Ru4CuNi (P3m1)

This crystal was modelled from Ru4RhNi (P3m1; itself made from Ru by substitution) by replacing Rh by Cu.

The geometry is from r2SCAN (our DFT code, 500 eV cutoff) under symmetry constraints. Values from the hybrid HSE06 (our DFT code) and the machine-learned potential PET-OMat-S follow a separate relaxation.

Computing times, on virtual CPUs of a shared AMD EPYC server
Method | k-points | One run
r2SCAN (our DFT code) | 16×16×3 | 80 s on 1 CPU
r2SCAN (VASP) | 16×16×3 | not given
r2SCAN+rVV10 (our DFT code) | 16×16×3 | 50 s on 1 CPU
HSE06 (our DFT code) | 13×13×3 | 64 s on 6 CPUs
PET-OMat-S | n/a | under 1 s on 1 CPU
One run is the wall time to compute the 6-atom cell from scratch, at fixed geometry with those k-points, plus any analysis of its bands, orbitals and charges, which differs between methods.

The properties listed below are for a state with no moment on Ni. HSE06 tends to make a metal's bands too wide and its moments too large, so a GGA is often nearer to measurement. The density of states is a broadened average over interpolated bands, and can be 20% or more from the value at the Fermi level itself.

Property | r2SCAN | HSE06 | PET-OMat-S
Formation energy (eV/atom) | 0.160 | 0.214 | 0.147
Volume per atom (Å³) | 12.88 | 12.75 | 13.18
Bulk modulus (GPa) | n/a | n/a | 239
Density of states at E_F (states/eV per atom) | 0.93 | 0.61 | n/a

It has no band gap in r2SCAN, and the states at the Fermi level are mainly Ru d and Ni d. It has none in HSE06 either.

At 0 K, PET-OMat-S finds no imaginary vibration at the zone centre. In r2SCAN it is unstable against its elements.

{"space_group": "P3m1 (No. 156)", "abc_angstrom": [2.665, 2.665, 12.568], "angles": [90, 90, 120], "sites": [["Ni", "1b", 0.3333, 0.6667, 0.4143], ["Ru", "1c", 0.6667, 0.3333, 0.2567], ["Ru", "1c", 0.6667, 0.3333, 0.5804], ["Ru", "1b", 0.3333, 0.6667, 0.7476], ["Ru", "1c", 0.6667, 0.3333, 0.9141], ["Cu", "1b", 0.3333, 0.6667, 0.0868]]}